Relaxed structures: GeCu2O4

In GeCu2O4, one Ge atom in 4 was replaced by Al, In or Sb. All runs used one cell of 28 atoms, in which the atoms and the lattice relaxed.

GeCu2O4 (Fddd), relaxed in PBEsol (VASP):
{"group": "Fddd", "origin": 2, "cell": {"a": 7.849, "b": 7.85, "c": 9.95}, "sites": [["Cu", "16d", 0, 0, 0.5], ["Ge", "8a", 0.125, 0.125, 0.125], ["O", "32h", 0.0059, 0.0059, 0.77]]}

Al substituting for Ge in GeCu2O4 (Fddd), 1 in 4, relaxed in PBEsol (VASP):
{"group": "C222", "cell": {"a": 7.796, "b": 10.01, "c": 7.797}, "sites": [["Al", "2b", 0, 0.5, 0], ["Cu", "8l", 0.1251, 0.3745, 0.6289], ["Cu", "8l", 0.1287, 0.128, 0.875], ["Ge", "2d", 0, 0, 0.5], ["Ge", "4k", 0.25, 0.25, 0.2504], ["O", "8l", 0.1169, 0.1454, 0.1198], ["O", "8l", 0.1195, 0.3552, 0.3834], ["O", "8l", 0.1295, 0.107, 0.6295], ["O", "8l", 0.1308, 0.3939, 0.8695]]}

In substituting for Ge in GeCu2O4 (Fddd), 1 in 4, relaxed in PBEsol (VASP):
{"group": "C222", "cell": {"a": 7.871, "b": 10.117, "c": 7.896}, "sites": [["Cu", "8l", 0.1185, 0.1344, 0.8722], ["Cu", "8l", 0.1274, 0.3683, 0.6179], ["Ge", "2d", 0, 0, 0.5], ["Ge", "4k", 0.25, 0.25, 0.2473], ["In", "2b", 0, 0.5, 0], ["O", "8l", 0.1181, 0.3542, 0.376], ["O", "8l", 0.1246, 0.1421, 0.1182], ["O", "8l", 0.1288, 0.1061, 0.6281], ["O", "8l", 0.1438, 0.3717, 0.8542]]}

Sb substituting for Ge in GeCu2O4 (Fddd), 1 in 4, relaxed in PBEsol (VASP):
{"group": "C222", "cell": {"a": 7.944, "b": 9.98, "c": 7.947}, "sites": [["Cu", "8l", 0.1169, 0.1281, 0.8713], ["Cu", "8l", 0.1275, 0.3695, 0.6157], ["Ge", "2d", 0, 0, 0.5], ["Ge", "4k", 0.25, 0.25, 0.2474], ["O", "8l", 0.1176, 0.3536, 0.3743], ["O", "8l", 0.1243, 0.1439, 0.1161], ["O", "8l", 0.1299, 0.1049, 0.6291], ["O", "8l", 0.1421, 0.3857, 0.8568], ["Sb", "2b", 0, 0.5, 0]]}
